Relaxed structures: MgHgTe2

One point defect at a time was put into MgHgTe2: H interstitial; Li interstitial. The perfect cell has 32 atoms. Its lattice was held, and the atoms relaxed.

MgHgTe2 (P-4m2), relaxed in r2SCAN+D3(BJ)-ATM:
{"group": "P-4m2", "cell": {"a": 4.611, "c": 6.416}, "sites": [["Hg", "1c", 0.5, 0.5, 0.5], ["Mg", "1a", 0, 0, 0], ["Te", "2g", 0, 0.5, 0.2427]]}

A neutral H interstitial in MgHgTe2 (P-4m2), 32-atom cell, relaxed in r2SCAN:
33
Lattice="-9.2631 0 -6.454 9.2631 0 -6.454 0 -9.2631 -6.454" pbc="T T T"
Te 2.33 -9.187 -14.499
Te -2.3 -9.143 -14.481
Mg 0.025 -4.69 -13.056
Mg 4.653 -9.201 -12.968
Mg -4.624 -9.209 -12.944
Mg 0.024 -9.246 -12.941
Te 0.37 -2.285 -11.597
Te -4.636 -6.915 -11.402
Te 0.015 -6.922 -11.414
Te 4.628 -6.918 -11.402
H -1.026 -2.285 -10.609
Hg -2.315 -6.965 -9.787
Hg -6.944 -6.904 -9.757
Hg 2.319 -6.929 -9.757
Hg 6.948 -6.868 -9.787
Hg 2.573 -2.285 -9.551
Hg -2.782 -2.285 -9.375
Te -2.311 -9.24 -8.076
Te 2.359 -9.23 -8.088
Te -6.904 -4.603 -8.088
Te 6.952 -4.593 -8.076
Te -2.3 -4.69 -8.027
Te 2.33 -4.646 -8.045
Mg 0.025 -9.143 -6.602
Mg -4.624 -4.624 -6.49
Mg 0.024 -4.587 -6.487
Mg 4.653 -4.632 -6.514
Te 0.015 -6.911 -4.96
Te -4.574 -2.285 -4.978
Te 4.606 -2.285 -5.011
Te 0.015 -2.285 -4.948
Hg -2.28 -2.285 -3.284
Hg 2.313 -2.285 -3.288

A neutral H interstitial in MgHgTe2 (P-4m2), 32-atom cell, relaxed in PBEsol:
33
Lattice="-9.2004 0 -6.4079 9.2004 0 -6.4079 0 -9.2004 -6.4079" pbc="T T T"
Te -2.286 -9.073 -14.388
Te 2.31 -9.134 -14.413
Mg 0.016 -4.669 -12.963
Mg -4.598 -9.155 -12.853
Mg 4.617 -9.141 -12.876
Mg 0.023 -9.182 -12.845
Te 0.387 -2.269 -11.527
Te -4.608 -6.87 -11.31
Te 0.02 -6.877 -11.309
Te 4.593 -6.869 -11.31
H -1.025 -2.269 -10.509
Hg -6.891 -6.859 -9.674
Hg -2.302 -6.915 -9.723
Hg 2.309 -6.88 -9.674
Hg 6.898 -6.824 -9.723
Hg 2.518 -2.269 -9.517
Hg -2.712 -2.269 -9.315
Te -2.302 -9.176 -8.038
Te 2.337 -9.172 -8.044
Te -2.286 -4.667 -7.98
Te -6.863 -4.567 -8.044
Te 2.31 -4.606 -8.005
Te 6.899 -4.563 -8.038
Mg 0.016 -9.07 -6.555
Mg 4.617 -4.598 -6.468
Mg -4.598 -4.584 -6.445
Mg 0.023 -4.557 -6.437
Te 4.585 -2.269 -4.953
Te 0.02 -6.862 -4.901
Te -4.538 -2.269 -4.919
Te 0.021 -2.269 -4.894
Hg -2.258 -2.269 -3.258
Hg 2.31 -2.269 -3.269

A neutral H interstitial in MgHgTe2 (P-4m2), 32-atom cell, relaxed in r2SCAN+D3(BJ)-ATM:
33
Lattice="-9.2227 0 -6.4155 9.2227 0 -6.4155 0 -9.2227 -6.4155" pbc="T T T"
Te -2.286 -9.099 -14.396
Te 2.321 -9.144 -14.412
Mg 0.024 -4.666 -12.975
Mg -4.601 -9.168 -12.869
Mg 0.025 -9.205 -12.864
Mg 4.634 -9.159 -12.892
Te 0.365 -2.275 -11.52
Te -4.617 -6.885 -11.335
Te 0.015 -6.891 -11.347
Te 4.606 -6.887 -11.335
H -1.033 -2.275 -10.533
Hg -6.914 -6.871 -9.697
Hg -2.305 -6.937 -9.73
Hg 2.308 -6.902 -9.697
Hg 6.917 -6.836 -9.73
Hg 2.556 -2.275 -9.494
Hg -2.762 -2.275 -9.32
Te -2.3 -9.203 -8.027
Te 2.348 -9.193 -8.037
Te -2.286 -4.673 -7.98
Te -6.874 -4.579 -8.037
Te 2.321 -4.628 -7.997
Te 6.923 -4.569 -8.027
Mg 0.024 -9.107 -6.559
Mg -4.601 -4.604 -6.454
Mg 4.634 -4.614 -6.476
Mg 0.025 -4.567 -6.449
Te -4.557 -2.275 -4.952
Te 4.589 -2.275 -4.987
Te 0.015 -6.882 -4.932
Te 0.015 -2.275 -4.921
Hg -2.276 -2.275 -3.27
Hg 2.306 -2.275 -3.273

A neutral Li interstitial in MgHgTe2 (P-4m2), 32-atom cell, relaxed in r2SCAN:
{"group": "I-42m", "cell": {"a": 13.1, "c": 12.908}, "sites": [["Hg", "8f", 0, 0.2508, 0], ["Hg", "8g", 0, 0.257, 0.5], ["Li", "2b", 0, 0, 0.5], ["Mg", "4d", 0, 0.5, 0.25], ["Mg", "4e", 0, 0, 0.2396], ["Mg", "8i", 0.2498, 0.2498, 0.7499], ["Te", "8i", 0.1224, 0.1224, 0.6306], ["Te", "8i", 0.127, 0.127, 0.1274], ["Te", "16j", 0.1242, 0.374, 0.8689]]}

A neutral Li interstitial in MgHgTe2 (P-4m2), 32-atom cell, relaxed in PBEsol:
{"group": "I-42m", "cell": {"a": 13.011, "c": 12.816}, "sites": [["Hg", "8f", 0, 0.2514, 0], ["Hg", "8g", 0, 0.2546, 0.5], ["Li", "2b", 0, 0, 0.5], ["Mg", "4d", 0, 0.5, 0.25], ["Mg", "4e", 0, 0, 0.2391], ["Mg", "8i", 0.2496, 0.2496, 0.2508], ["Te", "8i", 0.1227, 0.1227, 0.6305], ["Te", "8i", 0.1271, 0.1271, 0.1259], ["Te", "16j", 0.1246, 0.3746, 0.8705]]}

A neutral Li interstitial in MgHgTe2 (P-4m2), 32-atom cell, relaxed in r2SCAN+D3(BJ)-ATM:
{"group": "I-42m", "cell": {"a": 13.043, "c": 12.831}, "sites": [["Hg", "8f", 0, 0.251, 0], ["Hg", "8g", 0, 0.2566, 0.5], ["Li", "2b", 0, 0, 0.5], ["Mg", "4d", 0, 0.5, 0.25], ["Mg", "4e", 0, 0, 0.2392], ["Mg", "8i", 0.2498, 0.2498, 0.7499], ["Te", "8i", 0.1224, 0.1224, 0.631], ["Te", "8i", 0.1271, 0.1271, 0.1274], ["Te", "16j", 0.1244, 0.3741, 0.8688]]}
